Relaxed structures: Mg2Hg2TeSe3

In Mg2Hg2TeSe3, one Se atom in 12 (site 2 of 3) was replaced by P, Br or I. All runs used one cell of 32 atoms, in which the atoms and the lattice relaxed.

P substituting for Se (site 2 of 3) in Mg2Hg2TeSe3 (R3m), 1 in 12, spin-polarized, relaxed in PBEsol:
{"group": "R3m", "cell": {"a": 8.664, "c": 42.476}, "sites": [["Hg", "3a", 0, 0, 0.5063], ["Hg", "3a", 0, 0, 0.9971], ["Hg", "9b", 0.1674, 0.3349, 0.3308], ["Hg", "9b", 0.1827, 0.3653, 0.8384], ["Mg", "3a", 0, 0, 0.2535], ["Mg", "3a", 0, 0, 0.7463], ["Mg", "9b", 0.1669, 0.3337, 0.5839], ["Mg", "9b", 0.1674, 0.3347, 0.079], ["P", "3a", 0, 0, 0.1943], ["Se", "3a", 0, 0, 0.686], ["Se", "3a", 0, 0, 0.9347], ["Se", "9b", 0.1667, 0.3334, 0.0186], ["Se", "9b", 0.1681, 0.3361, 0.2685], ["Se", "9b", 0.1702, 0.3404, 0.5231], ["Te", "3a", 0, 0, 0.439], ["Te", "9b", 0.1671, 0.3341, 0.772]]}

Br substituting for Se (site 2 of 3) in Mg2Hg2TeSe3 (R3m), 1 in 12, relaxed in PBEsol:
{"group": "R3m", "cell": {"a": 8.813, "c": 42.185}, "sites": [["Br", "3a", 0, 0, 0.8084], ["Hg", "3a", 0, 0, 0.001], ["Hg", "3a", 0, 0, 0.4982], ["Hg", "9b", 0.1674, 0.3348, 0.3342], ["Hg", "9b", 0.1879, 0.3757, 0.8309], ["Mg", "3a", 0, 0, 0.255], ["Mg", "3a", 0, 0, 0.747], ["Mg", "9b", 0.0002, 0.5001, 0.2544], ["Mg", "9b", 0.0002, 0.5001, 0.7458], ["Se", "3a", 0, 0, 0.0647], ["Se", "3a", 0, 0, 0.3156], ["Se", "9b", 0.167, 0.3341, 0.6484], ["Se", "9b", 0.1674, 0.3348, 0.3981], ["Se", "9b", 0.1709, 0.3418, 0.1408], ["Te", "3a", 0, 0, 0.5638], ["Te", "9b", 0.0005, 0.5002, 0.563]]}

I substituting for Se (site 2 of 3) in Mg2Hg2TeSe3 (R3m), 1 in 12, relaxed in PBEsol:
{"group": "R3m", "cell": {"a": 8.835, "c": 42.314}, "sites": [["Hg", "3a", 0, 0, 0.5025], ["Hg", "3a", 0, 0, 0.9993], ["Hg", "9b", 0.0015, 0.5008, 0.9996], ["Hg", "9b", 0.0481, 0.524, 0.5013], ["I", "3a", 0, 0, 0.1901], ["Mg", "3a", 0, 0, 0.2571], ["Mg", "3a", 0, 0, 0.7442], ["Mg", "9b", 0.1674, 0.3348, 0.5874], ["Mg", "9b", 0.1676, 0.3351, 0.079], ["Se", "3a", 0, 0, 0.684], ["Se", "3a", 0, 0, 0.9356], ["Se", "9b", 0.0007, 0.5003, 0.6851], ["Se", "9b", 0.0069, 0.5035, 0.1925], ["Se", "9b", 0.167, 0.3341, 0.269], ["Te", "3a", 0, 0, 0.4367], ["Te", "9b", 0.001, 0.5005, 0.4362]]}
